Relaxed structures: Li2O

A uniaxial stress strained Li2O along [100]. Positive strain is tensile. The atoms and the rest of the lattice relaxed, so that the only stress is the imposed one.

Li2O (P42/mnm), relaxed in PBEsol+D3(BJ) (VASP):
{"group": "P4_2/mnm", "cell": {"a": 4.214, "c": 3.039}, "sites": [["Li", "4f", 0.1882, 0.8118, 0.5], ["O", "2a", 0, 0, 0]]}

Li2O (P42/mnm), relaxed in vdW-DF-C09 (SIESTA):
{"group": "P4_2/mnm", "cell": {"a": 4.359, "c": 3.102}, "sites": [["Li", "4f", 0.1894, 0.8106, 0.5], ["O", "2a", 0, 0, 0]]}

Li2O (P42/mnm), -1.5% uniaxial strain along [100], relaxed in PBEsol (Quantum ESPRESSO):
{"group": "Pnnm", "cell": {"a": 4.221, "b": 4.342, "c": 3.062}, "sites": [["Li", "4g", 0.184, 0.8078, 0.5], ["O", "2a", 0, 0, 0]]}

Li2O (P42/mnm), -1.5% uniaxial strain along [100], relaxed in PBEsol+D3(BJ) (VASP):
{"group": "Pnnm", "cell": {"a": 4.151, "b": 4.272, "c": 3.041}, "sites": [["Li", "4g", 0.1838, 0.8078, 0.5], ["O", "2a", 0, 0, 0]]}

Li2O (P42/mnm), -1.5% uniaxial strain along [100], relaxed in r2SCAN (VASP):
{"group": "Pnnm", "cell": {"a": 4.214, "b": 4.341, "c": 3.066}, "sites": [["Li", "4g", 0.185, 0.8109, 0.5], ["O", "2a", 0, 0, 0]]}

Li2O (P42/mnm), -1.5% uniaxial strain along [100], relaxed in vdW-DF-C09 (SIESTA):
{"group": "Pnnm", "cell": {"a": 4.294, "b": 4.415, "c": 3.104}, "sites": [["Li", "4g", 0.1851, 0.8067, 0.5], ["O", "2a", 0, 0, 0]]}

Li2O (P42/mnm), -0.75% uniaxial strain along [100], relaxed in PBEsol (Quantum ESPRESSO):
{"group": "Pnnm", "cell": {"a": 4.253, "b": 4.315, "c": 3.061}, "sites": [["Li", "4g", 0.1862, 0.8097, 0.5], ["O", "2a", 0, 0, 0]]}

Li2O (P42/mnm), -0.75% uniaxial strain along [100], relaxed in PBEsol+D3(BJ) (VASP):
{"group": "Pnnm", "cell": {"a": 4.183, "b": 4.243, "c": 3.039}, "sites": [["Li", "4g", 0.1861, 0.8097, 0.5], ["O", "2a", 0, 0, 0]]}

Li2O (P42/mnm), -0.75% uniaxial strain along [100], relaxed in r2SCAN (VASP):
{"group": "Pnnm", "cell": {"a": 4.246, "b": 4.314, "c": 3.07}, "sites": [["Li", "4g", 0.1856, 0.8109, 0.5], ["O", "2a", 0, 0, 0]]}

Li2O (P42/mnm), -0.75% uniaxial strain along [100], relaxed in vdW-DF-C09 (SIESTA):
{"group": "Pnnm", "cell": {"a": 4.327, "b": 4.392, "c": 3.107}, "sites": [["Li", "4g", 0.186, 0.808, 0.5], ["O", "2a", 0, 0, 0]]}

Li2O (P42/mnm), +0.75% uniaxial strain along [100], relaxed in PBEsol (Quantum ESPRESSO):
{"group": "Pnnm", "cell": {"a": 4.255, "b": 4.318, "c": 3.06}, "sites": [["Li", "4g", 0.1862, 0.8098, 0.5], ["O", "2a", 0, 0, 0]]}

Li2O (P42/mnm), +0.75% uniaxial strain along [100], relaxed in PBEsol+D3(BJ) (VASP):
{"group": "Pnnm", "cell": {"a": 4.175, "b": 4.246, "c": 3.04}, "sites": [["Li", "4g", 0.1851, 0.809, 0.5], ["O", "2a", 0, 0, 0]]}

Li2O (P42/mnm), +0.75% uniaxial strain along [100], relaxed in r2SCAN (VASP):
{"group": "Pnnm", "cell": {"a": 4.249, "b": 4.31, "c": 3.069}, "sites": [["Li", "4g", 0.1865, 0.8116, 0.5], ["O", "2a", 0, 0, 0]]}

Li2O (P42/mnm), +0.75% uniaxial strain along [100], relaxed in vdW-DF-C09 (SIESTA):
{"group": "Pnnm", "cell": {"a": 4.329, "b": 4.392, "c": 3.102}, "sites": [["Li", "4g", 0.188, 0.8093, 0.5], ["O", "2a", 0, 0, 0]]}

Li2O (P42/mnm), +1.5% uniaxial strain along [100], relaxed in PBEsol (Quantum ESPRESSO):
{"group": "Pnnm", "cell": {"a": 4.223, "b": 4.35, "c": 3.061}, "sites": [["Li", "4g", 0.1839, 0.8077, 0.5], ["O", "2a", 0, 0, 0]]}

Li2O (P42/mnm), +1.5% uniaxial strain along [100], relaxed in PBEsol+D3(BJ) (VASP):
{"group": "Pnnm", "cell": {"a": 4.109, "b": 4.278, "c": 3.046}, "sites": [["Li", "4g", 0.1758, 0.801, 0.5], ["O", "2a", 0, 0, 0]]}

Li2O (P42/mnm), +1.5% uniaxial strain along [100], relaxed in vdW-DF-C09 (SIESTA):
{"group": "Pnnm", "cell": {"a": 4.303, "b": 4.425, "c": 3.101}, "sites": [["Li", "4g", 0.1863, 0.808, 0.5], ["O", "2a", 0, 0, 0]]}

Li2O (P42/mnm), +1.5% uniaxial strain along [100], other dimensions held, relaxed in PBEsol (Quantum ESPRESSO):
{"group": "Pnnm", "cell": {"a": 4.286, "b": 4.35, "c": 3.061}, "sites": [["Li", "4g", 0.1864, 0.8098, 0.5], ["O", "2a", 0, 0, 0]]}

Li2O (P42/mnm), +1.5% uniaxial strain along [100], other dimensions held, relaxed in PBEsol+D3(BJ) (VASP):
{"group": "Pnnm", "cell": {"a": 4.215, "b": 4.278, "c": 3.039}, "sites": [["Li", "4g", 0.1864, 0.8097, 0.5], ["O", "2a", 0, 0, 0]]}

Li2O (P42/mnm), +1.5% uniaxial strain along [100], other dimensions held, relaxed in r2SCAN (VASP):
{"group": "Pnnm", "cell": {"a": 4.278, "b": 4.342, "c": 3.069}, "sites": [["Li", "4g", 0.1853, 0.811, 0.5], ["O", "2a", 0, 0, 0]]}

Li2O (P42/mnm), +1.5% uniaxial strain along [100], other dimensions held, relaxed in vdW-DF-C09 (SIESTA):
{"group": "Pnnm", "cell": {"a": 4.36, "b": 4.425, "c": 3.102}, "sites": [["Li", "4g", 0.188, 0.8089, 0.5], ["O", "2a", 0, 0, 0]]}
